Relaxed structures: V

In pure V, one V atom in 54 was replaced by Ag or Pb. All runs used one cell of 54 atoms, in which the atoms and the lattice relaxed.

V (Im-3m), relaxed in LDA+SOC (our DFT code):
{"group": "Im-3m", "cell": {"a": 2.923}, "sites": [["V", "2a", 0, 0, 0]]}

Ag substituting for V in V (Im-3m), 1 in 54, relaxed in r2SCAN (our DFT code):
{"group": "Pm-3m", "cell": {"a": 8.964}, "sites": [["Ag", "1a", 0, 0, 0], ["V", "1b", 0.5, 0.5, 0.5], ["V", "6e", 0, 0, 0.3358], ["V", "6f", 0.1621, 0.5, 0.5], ["V", "8g", 0.1749, 0.1749, 0.1749], ["V", "8g", 0.3347, 0.3347, 0.3347], ["V", "12i", 0, 0.3327, 0.3327], ["V", "12j", 0.1649, 0.1649, 0.5]]}

Ag substituting for V in V (Im-3m), 1 in 54, relaxed in PBEsol (Quantum ESPRESSO):
{"group": "Pm-3m", "cell": {"a": 8.883}, "sites": [["Ag", "1a", 0, 0, 0], ["V", "1b", 0.5, 0.5, 0.5], ["V", "6e", 0, 0, 0.3348], ["V", "6f", 0.1634, 0.5, 0.5], ["V", "8g", 0.1743, 0.1743, 0.1743], ["V", "8g", 0.3344, 0.3344, 0.3344], ["V", "12i", 0, 0.3331, 0.3331], ["V", "12j", 0.1653, 0.1653, 0.5]]}

Ag substituting for V in V (Im-3m), 1 in 54, relaxed in LDA+SOC (our DFT code):
{"group": "Pm-3m", "cell": {"a": 8.784}, "sites": [["Ag", "1a", 0, 0, 0], ["V", "1b", 0.5, 0.5, 0.5], ["V", "6e", 0, 0, 0.3342], ["V", "6f", 0.1638, 0.5, 0.5], ["V", "8g", 0.1741, 0.1741, 0.1741], ["V", "8g", 0.334, 0.334, 0.334], ["V", "12i", 0, 0.3334, 0.3334], ["V", "12j", 0.1652, 0.1652, 0.5]]}

Ag substituting for V in V (Im-3m), 1 in 54, relaxed in HSE06 (our DFT code):
{"group": "Pm-3m", "cell": {"a": 8.921}, "sites": [["Ag", "1a", 0, 0, 0], ["V", "1b", 0.5, 0.5, 0.5], ["V", "6e", 0, 0, 0.3393], ["V", "6f", 0.1586, 0.5, 0.5], ["V", "8g", 0.177, 0.177, 0.177], ["V", "8g", 0.3361, 0.3361, 0.3361], ["V", "12i", 0, 0.3318, 0.3318], ["V", "12j", 0.1642, 0.1642, 0.5]]}

Pb substituting for V in V (Im-3m), 1 in 54, relaxed in r2SCAN (our DFT code):
{"group": "Pm-3m", "cell": {"a": 8.992}, "sites": [["Pb", "1a", 0, 0, 0], ["V", "1b", 0.5, 0.5, 0.5], ["V", "6e", 0, 0, 0.337], ["V", "6f", 0.161, 0.5, 0.5], ["V", "8g", 0.1789, 0.1789, 0.1789], ["V", "8g", 0.3359, 0.3359, 0.3359], ["V", "12i", 0, 0.3338, 0.3338], ["V", "12j", 0.1644, 0.1644, 0.5]]}

Pb substituting for V in V (Im-3m), 1 in 54, relaxed in PBEsol (Quantum ESPRESSO):
{"group": "Pm-3m", "cell": {"a": 8.913}, "sites": [["Pb", "1a", 0, 0, 0], ["V", "1b", 0.5, 0.5, 0.5], ["V", "6e", 0, 0, 0.3366], ["V", "6f", 0.1624, 0.5, 0.5], ["V", "8g", 0.1787, 0.1787, 0.1787], ["V", "8g", 0.3355, 0.3355, 0.3355], ["V", "12i", 0, 0.3342, 0.3342], ["V", "12j", 0.1646, 0.1646, 0.5]]}

Pb substituting for V in V (Im-3m), 1 in 54, relaxed in LDA+SOC (our DFT code):
{"group": "Pm-3m", "cell": {"a": 8.814}, "sites": [["Pb", "1a", 0, 0, 0], ["V", "1b", 0.5, 0.5, 0.5], ["V", "6e", 0, 0, 0.3366], ["V", "6f", 0.1627, 0.5, 0.5], ["V", "8g", 0.1786, 0.1786, 0.1786], ["V", "8g", 0.3353, 0.3353, 0.3353], ["V", "12i", 0, 0.3345, 0.3345], ["V", "12j", 0.1645, 0.1645, 0.5]]}

Pb substituting for V in V (Im-3m), 1 in 54, relaxed in HSE06 (our DFT code):
{"group": "Pm-3m", "cell": {"a": 8.944}, "sites": [["Pb", "1a", 0, 0, 0], ["V", "1b", 0.5, 0.5, 0.5], ["V", "6e", 0, 0, 0.3386], ["V", "6f", 0.1571, 0.5, 0.5], ["V", "8g", 0.1798, 0.1798, 0.1798], ["V", "8g", 0.3373, 0.3373, 0.3373], ["V", "12i", 0, 0.3328, 0.3328], ["V", "12j", 0.1634, 0.1634, 0.5]]}
